Relaxed structures: Zr3Ti2O10

In Zr3Ti2O10, every Ti atom was replaced by Nb or Hf. Each began in the structure of Zr3Ti2O10, and the atoms and the lattice relaxed within its symmetry.

Zr3Hf2O10 (C2/m), unstable to distortion according to a learned potential, relaxed in PBEsol (VASP):
{"group": "C2/m", "cell": {"a": 11.839, "b": 3.57, "c": 8.744, "beta": 119.49}, "sites": [["Hf", "4i", 0.1003, 0.5, 0.9004], ["O", "4i", 0.0008, 0, 0.7526], ["O", "4i", 0.0994, 0.5, 0.1481], ["O", "4i", 0.0994, 0.5, 0.652], ["O", "4i", 0.1997, 0, 0.5499], ["O", "4i", 0.2004, 0, 0.0485], ["Zr", "2c", 0, 0, 0.5], ["Zr", "4i", 0.1995, 0, 0.2986]]}

Zr3Hf2O10 (C2/m), held on the lattice of Zr3Ti2O10, relaxed in PBEsol (VASP):
{"group": "C2/m", "cell": {"a": 12.204, "b": 3.493, "c": 8.44, "beta": 120.17}, "sites": [["Hf", "4i", 0.1005, 0.5, 0.9004], ["O", "4i", 0.0014, 0, 0.2469], ["O", "4i", 0.0973, 0.5, 0.1489], ["O", "4i", 0.1018, 0.5, 0.6513], ["O", "4i", 0.1974, 0, 0.5505], ["O", "4i", 0.2024, 0, 0.0476], ["Zr", "2c", 0, 0, 0.5], ["Zr", "4i", 0.1994, 0, 0.2988]]}
